Hexagonal Na3Sr3Sb2Bi from first principles

The starting structure is a calculated one from the Open Quantum Materials Database.

How was it computed?
The geometry is from PBEsol (VASP, 520 eV cutoff) under symmetry constraints. Values from the hybrid HSE06 (VASP) and the machine-learned potential PET-OMat-S follow a separate relaxation.

Computing times, on virtual CPUs of a shared AMD EPYC server
Method | k-points | One run
PBEsol (VASP) | 3×3×5 | not given
r2SCAN (GPAW) | 3×3×5 | 11 min on 8 CPUs
SCAN+rVV10 (VASP) | 3×3×5 | not given
revM06 (VASP) | 2×2×3 | not given
HSE06 (VASP) | 2×2×3 | not given
PET-OMat-S | n/a | under 1 s on 1 CPU
One run is the wall time to compute the 9-atom cell from scratch, at fixed geometry with those k-points, plus any analysis of its bands, orbitals and charges, which differs between methods. Semilocal runs correct the energies, forces and stresses of revM06 (VASP) and HSE06 (VASP) for a coarse k-mesh, and a single run's time leaves them out.

Spin-orbit coupling is left out of the properties listed below, though the crystal holds Bi and Sb. The HSE06 k-mesh is coarse, which can put its gap about 0.1 eV off.

Where are the atoms?
data_Na3Sr3Sb2Bi
_symmetry_space_group_name_H-M 'P-62m'
_symmetry_Int_Tables_number 189
_cell_length_a 8.216
_cell_length_b 8.216
_cell_length_c 4.86
_cell_angle_alpha 90
_cell_angle_beta 90
_cell_angle_gamma 120
loop_
_atom_site_label
_atom_site_fract_x
_atom_site_fract_y
_atom_site_fract_z
Na1 0 0.244 0
Sr1 0 0.578 0.5
Sb1 0.3333 0.6667 0
Bi1 0 0 0.5

What does the calculation predict?
Property | PBEsol | HSE06 | PET-OMat-S
Band gap (eV) | 0.67 | 1.21 | n/a
Formation energy (eV/atom) | −0.812 | −0.923 | −0.792
Volume per atom (Å³) | 31.56 | 32.42 | 32.95
Bulk modulus (GPa) | 30 | n/a | 27
Harmonic-mean electron mass (m_e) | n/a | 0.113 | n/a
Harmonic-mean hole mass (m_e) | n/a | 0.27 | n/a

In PBEsol the gap is direct; the valence edge is mainly Bi p and Sb p. revM06 typically makes a semiconductor's gap 1.3 eV too wide. The hybrid revM06 in the program VASP disagrees on the band gap, giving 2.59 eV.

What is known of its stability?
At 0 K, PBEsol finds no imaginary vibration at the zone centre, though PET-OMat-S finds a vibration that is very soft or unstable.